Crystal record: HfNb5Au2 (P-4m2)

HfNb5Au2 was built from Nb3Au (Pm-3n) by replacing 16.7% of the Nb by Hf in an ordered pattern.

Method
Structure relaxed by r2SCAN in a DFT program. Relaxed separately: PBEsol and the machine-learned potential PET-OMAD-S.

Computing times, on virtual CPUs of a shared AMD EPYC server
Method | k-points | One run
r2SCAN | 8×8×8 | 1.8 min on 1 CPU
PBEsol | 8×8×8 | 85 s on 1 CPU
r2SCAN+rVV10 | 8×8×8 | 1.7 min on 1 CPU
PET-OMAD-S | n/a | under 1 s on 1 CPU
One run is the wall time to compute the 8-atom cell from scratch, at fixed geometry with those k-points, plus any analysis of its bands, orbitals and charges, which differs between methods.

The density of states is a broadened average over interpolated bands, and can be 20% or more from the value at the Fermi level itself.

Structure
The crystal is tetragonal (P-4m2). Its primitive cell in POSCAR format:
HfNb5Au2
1.0
5.3041 0 0
0 5.2305 0
0 0 5.2305
Hf Nb Au
1 5 2
Direct
0.25 0 0.5
0.75 0 0.5
0.5149 0.7519 0
0.5149 0.2481 0
0.9851 0.5 0.7481
0.9851 0.5 0.2519
0.0141 0 0
0.4859 0.5 0.5

Properties
Property | r2SCAN | PBEsol | PET-OMAD-S
Formation energy (eV/atom) | −0.176 | −0.180 | −0.180
Volume per atom (Å³) | 18.14 | 17.71 | 17.69
Bulk modulus (GPa) | n/a | 189 | 169
Density of states within 0.4 eV of E_F (states/eV per atom) | 0.98 | 1.03 | n/a
Shear modulus (GPa) | n/a | 73 | 61
Debye temperature from elasticity (K) | n/a | 313 | 288

It has no band gap in r2SCAN, and the states at the Fermi level are mainly Nb d.

Stability
At 0 K, r2SCAN finds no imaginary vibration at the zone centre. Its r2SCAN energy of mixing from Nb3Au and Hf3Au in the Pm-3n structure is −17 meV/atom.